Relaxed structures: V3O5

Hydrostatic pressure was applied to V3O5. The atoms and the lattice relaxed at each pressure.

V3O5 (C2/c), spin-polarized, unstable to distortion according to a learned potential, relaxed in r2SCAN (VASP):
{"group": "C2/c", "cell": {"a": 10.046, "b": 4.981, "c": 7.015, "beta": 112.2}, "sites": [["O", "4e", 0, 0.1948, 0.75], ["O", "8f", 0.0809, 0.3415, 0.4443], ["O", "8f", 0.1932, 0.1489, 0.1623], ["V", "4a", 0, 0, 0], ["V", "8f", 0.1294, 0.4948, 0.22]]}

V3O5 (C2/c), at 2.5 GPa, spin-polarized, relaxed in r2SCAN (VASP):
{"group": "C2/c", "cell": {"a": 10.006, "b": 4.962, "c": 6.988, "beta": 112.14}, "sites": [["O", "4e", 0, 0.1946, 0.75], ["O", "8f", 0.0815, 0.341, 0.4443], ["O", "8f", 0.1931, 0.1491, 0.1614], ["V", "4a", 0, 0, 0], ["V", "8f", 0.1294, 0.4951, 0.2199]]}

V3O5 (C2/c), at 2.5 GPa, spin-polarized, relaxed in PBEsol (VASP):
{"group": "C2/c", "cell": {"a": 9.928, "b": 4.89, "c": 7.004, "beta": 112.24}, "sites": [["O", "4e", 0, 0.1916, 0.75], ["O", "8f", 0.0833, 0.342, 0.4447], ["O", "8f", 0.1929, 0.1513, 0.1607], ["V", "4a", 0, 0, 0], ["V", "8f", 0.1273, 0.4943, 0.2176]]}

V3O5 (C2/c), at 5 GPa, spin-polarized, relaxed in r2SCAN (VASP):
{"group": "C2/c", "cell": {"a": 9.967, "b": 4.945, "c": 6.963, "beta": 112.07}, "sites": [["O", "4e", 0, 0.1944, 0.75], ["O", "8f", 0.0821, 0.3406, 0.4443], ["O", "8f", 0.193, 0.1495, 0.1605], ["V", "4a", 0, 0, 0], ["V", "8f", 0.1294, 0.4954, 0.2197]]}

V3O5 (C2/c), at 5 GPa, spin-polarized, relaxed in PBEsol (VASP):
{"group": "C2/c", "cell": {"a": 9.876, "b": 4.86, "c": 6.993, "beta": 112.26}, "sites": [["O", "4e", 0, 0.1894, 0.75], ["O", "8f", 0.0843, 0.3416, 0.4446], ["O", "8f", 0.1934, 0.1523, 0.1592], ["V", "4a", 0, 0, 0], ["V", "8f", 0.1265, 0.495, 0.2167]]}

V3O5 (C2/c), at 7.5 GPa, spin-polarized, relaxed in r2SCAN (VASP):
{"group": "C2/c", "cell": {"a": 9.927, "b": 4.93, "c": 6.939, "beta": 112.01}, "sites": [["O", "4e", 0, 0.1942, 0.75], ["O", "8f", 0.0827, 0.3401, 0.4443], ["O", "8f", 0.193, 0.1499, 0.1596], ["V", "4a", 0, 0, 0], ["V", "8f", 0.1294, 0.4957, 0.2194]]}

V3O5 (C2/c), at 7.5 GPa, spin-polarized, relaxed in PBEsol (VASP):
{"group": "C2/c", "cell": {"a": 9.823, "b": 4.837, "c": 6.98, "beta": 112.23}, "sites": [["O", "4e", 0, 0.1877, 0.75], ["O", "8f", 0.0852, 0.3412, 0.4445], ["O", "8f", 0.1937, 0.1532, 0.1578], ["V", "4a", 0, 0, 0], ["V", "8f", 0.1259, 0.4957, 0.2158]]}
